Relaxed structures: Nb3Mo2Ru

Biaxial strain was applied to Nb3Mo2Ru in the (001) plane. Positive strain is tensile. The atoms and the rest of the lattice relaxed, so that the only stress is the imposed one.

Nb3Mo2Ru (Cmmm), relaxed in PBEsol (VASP):
{"group": "Cmmm", "cell": {"a": 4.485, "b": 13.481, "c": 6.348}, "sites": [["Mo", "2b", 0, 0.5, 0], ["Mo", "2c", 0, 0.5, 0.5], ["Mo", "4i", 0, 0.1675, 0], ["Nb", "4k", 0, 0, 0.2501], ["Nb", "8n", 0, 0.3332, 0.2488], ["Ru", "4j", 0, 0.1676, 0.5]]}

Nb3Mo2Ru (Cmmm), -1.5% biaxial strain in the (001) plane, relaxed in r2SCAN (VASP):
{"group": "Cmmm", "cell": {"a": 4.451, "b": 13.387, "c": 6.467}, "sites": [["Mo", "2b", 0, 0.5, 0], ["Mo", "2c", 0, 0.5, 0.5], ["Mo", "4i", 0, 0.1675, 0], ["Nb", "4k", 0, 0, 0.2505], ["Nb", "8n", 0, 0.3333, 0.2488], ["Ru", "4j", 0, 0.168, 0.5]]}

Nb3Mo2Ru (Cmmm), -1.5% biaxial strain in the (001) plane, relaxed in PBEsol (VASP):
{"group": "Cmmm", "cell": {"a": 4.418, "b": 13.278, "c": 6.416}, "sites": [["Mo", "2b", 0, 0.5, 0], ["Mo", "2c", 0, 0.5, 0.5], ["Mo", "4i", 0, 0.1674, 0], ["Nb", "4k", 0, 0, 0.2502], ["Nb", "8n", 0, 0.3333, 0.2487], ["Ru", "4j", 0, 0.1679, 0.5]]}

Nb3Mo2Ru (Cmmm), -0.75% biaxial strain in the (001) plane, relaxed in r2SCAN (VASP):
{"group": "Cmmm", "cell": {"a": 4.485, "b": 13.488, "c": 6.433}, "sites": [["Mo", "2b", 0, 0.5, 0], ["Mo", "2c", 0, 0.5, 0.5], ["Mo", "4i", 0, 0.1675, 0], ["Nb", "4k", 0, 0, 0.2504], ["Nb", "8n", 0, 0.3332, 0.2489], ["Ru", "4j", 0, 0.1679, 0.5]]}

Nb3Mo2Ru (Cmmm), -0.75% biaxial strain in the (001) plane, relaxed in PBEsol (VASP):
{"group": "Cmmm", "cell": {"a": 4.451, "b": 13.38, "c": 6.381}, "sites": [["Mo", "2b", 0, 0.5, 0], ["Mo", "2c", 0, 0.5, 0.5], ["Mo", "4i", 0, 0.1675, 0], ["Nb", "4k", 0, 0, 0.2502], ["Nb", "8n", 0, 0.3332, 0.2488], ["Ru", "4j", 0, 0.1677, 0.5]]}

Nb3Mo2Ru (Cmmm), +0.75% biaxial strain in the (001) plane, relaxed in r2SCAN (VASP):
{"group": "Cmmm", "cell": {"a": 4.553, "b": 13.692, "c": 6.37}, "sites": [["Mo", "2b", 0, 0.5, 0], ["Mo", "2c", 0, 0.5, 0.5], ["Mo", "4i", 0, 0.1675, 0], ["Nb", "4k", 0, 0, 0.2501], ["Nb", "8n", 0, 0.3331, 0.2489], ["Ru", "4j", 0, 0.1676, 0.5]]}

Nb3Mo2Ru (Cmmm), +0.75% biaxial strain in the (001) plane, relaxed in PBEsol (VASP):
{"group": "Cmmm", "cell": {"a": 4.519, "b": 13.582, "c": 6.315}, "sites": [["Mo", "2b", 0, 0.5, 0], ["Mo", "2c", 0, 0.5, 0.5], ["Mo", "4i", 0, 0.1675, 0], ["Nb", "4k", 0, 0, 0.2499], ["Nb", "8n", 0, 0.3331, 0.2489], ["Ru", "4j", 0, 0.1675, 0.5]]}

Nb3Mo2Ru (Cmmm), +1.5% biaxial strain in the (001) plane, relaxed in r2SCAN (VASP):
{"group": "Cmmm", "cell": {"a": 4.586, "b": 13.794, "c": 6.338}, "sites": [["Mo", "2b", 0, 0.5, 0], ["Mo", "2c", 0, 0.5, 0.5], ["Mo", "4i", 0, 0.1676, 0], ["Nb", "4k", 0, 0, 0.2499], ["Nb", "8n", 0, 0.333, 0.2489], ["Ru", "4j", 0, 0.1675, 0.5]]}

Nb3Mo2Ru (Cmmm), +1.5% biaxial strain in the (001) plane, relaxed in PBEsol (VASP):
{"group": "Cmmm", "cell": {"a": 4.552, "b": 13.683, "c": 6.282}, "sites": [["Mo", "2b", 0, 0.5, 0], ["Mo", "2c", 0, 0.5, 0.5], ["Mo", "4i", 0, 0.1676, 0], ["Nb", "4k", 0, 0, 0.2497], ["Nb", "8n", 0, 0.333, 0.2489], ["Ru", "4j", 0, 0.1674, 0.5]]}

Nb3Mo2Ru (Cmmm), +1.5% biaxial strain in the (001) plane, other dimensions held, relaxed in r2SCAN (VASP):
{"group": "Cmmm", "cell": {"a": 4.586, "b": 13.794, "c": 6.401}, "sites": [["Mo", "2b", 0, 0.5, 0], ["Mo", "2c", 0, 0.5, 0.5], ["Mo", "4i", 0, 0.1676, 0], ["Nb", "4k", 0, 0, 0.2501], ["Nb", "8n", 0, 0.3331, 0.2489], ["Ru", "4j", 0, 0.1676, 0.5]]}

Nb3Mo2Ru (Cmmm), +1.5% biaxial strain in the (001) plane, other dimensions held, relaxed in PBEsol (VASP):
{"group": "Cmmm", "cell": {"a": 4.552, "b": 13.683, "c": 6.348}, "sites": [["Mo", "2b", 0, 0.5, 0], ["Mo", "2c", 0, 0.5, 0.5], ["Mo", "4i", 0, 0.1676, 0], ["Nb", "4k", 0, 0, 0.2499], ["Nb", "8n", 0, 0.3331, 0.2488], ["Ru", "4j", 0, 0.1674, 0.5]]}
